Hf2RuRh (P4/mmm)

The starting structure is a calculated one from the Alexandria database (agm001121728).

Method
Structure relaxed by PBEsol in our DFT code. Relaxed separately: the machine-learned potential PET-OMat-S.

Computing times, on virtual CPUs of a shared Intel Xeon server
Method | k-points | One run
PBEsol (our DFT code) | 13×13×6 | 58 s on 1 CPU
r2SCAN (our DFT code) | 13×13×6 | 79 s on 1 CPU
MS-PBEl (VASP) | 13×13×6 | not given
HSE06 (our DFT code) | 11×11×5 | 68 s on 6 CPUs
RPA@r2SCAN (VASP) | n/a | not given
PET-OMat-S | n/a | under 1 s on 1 CPU
One run is the wall time to compute the 4-atom cell from scratch, at fixed geometry with those k-points, plus any analysis of its bands, orbitals and charges, which differs between methods. The RPA's time for a cell covers about twenty starts of its program, on the primitive cell and several k-meshes, which count as one run.

The plasma energy is the unscreened one, from the bands' slopes on the Fermi surface, which was sampled on a fine grid of its own, and not on the k-mesh. It is not the plasmon's energy, which is shifted by transitions between bands. Among metals that have been measured, Drude fits to optical data mostly come within 10% of such values for simple and noble metals. They are up to about 40% lower for transition metals and their compounds, and lower still for strongly correlated ones. The mean over directions is a root mean square. Spin-orbit coupling can matter with Hf: in tests on metals with 5d elements, it lowered the plasma energy by 5% typically and 17% at most. The resistivity is only the part that phonons cause in a perfect, ordered crystal, by the Boltzmann equation with harmonic phonons and no thermal expansion. In tests, half of 74 compounds measured 1.1 to 2 times r2SCAN's value, or 1.2 to 2.1 times PBEsol's, in part from their defects. A quarter measured more, carbides often several times as much, and a few about a third less than was computed. Spin-orbit coupling is left out, and can matter with Hf: in tests with Ta, W, Re, Ir and Pt, leaving it out put the resistivity 4 to 36% low. The mean over directions is the inverse of the mean conductivity, and is near a polycrystal's value.

Structure
The crystal is tetragonal (P4/mmm). Its primitive cell in JSON:
{"lattice_angstrom": [[3.2282, 0.0, 0.0], [0.0, 3.2282, 0.0], [0.0, 0.0, 6.4061]], "species": ["Ru", "Rh", "Hf", "Hf"], "fractional": [[0.5, 0.5, 0.0], [0.5, 0.5, 0.5], [0.0, 0.0, 0.2488], [0.0, 0.0, 0.7512]]}

Properties
Formation energy (eV/atom): PBEsol gives −0.789, PET-OMat-S gives −0.817
Volume per atom (Å³): PBEsol gives 16.69, PET-OMat-S gives 17.21
Resistivity from phonons at 300 K (mean over directions), in μΩ cm: PBEsol gives 20.2
Drude plasma energy (mean over directions), in eV: PBEsol gives 5.24

It has no band gap in PBEsol, and the states at the Fermi level are mainly Hf d, Rh d and Ru d. It has none in HSE06 either.

Stability
At 0 K, PBEsol finds no imaginary vibration in a supercell of 128 atoms. The RPA's numerical error is about 5 meV per atom in a crystal with a clear gap and 15 in one without, or at times three times that, so it doesn't resolve smaller differences. In RPA@r2SCAN (VASP), at the PBEsol geometry and so with some strain energy, this crystal's formation energy from the elements is −0.821 eV/atom.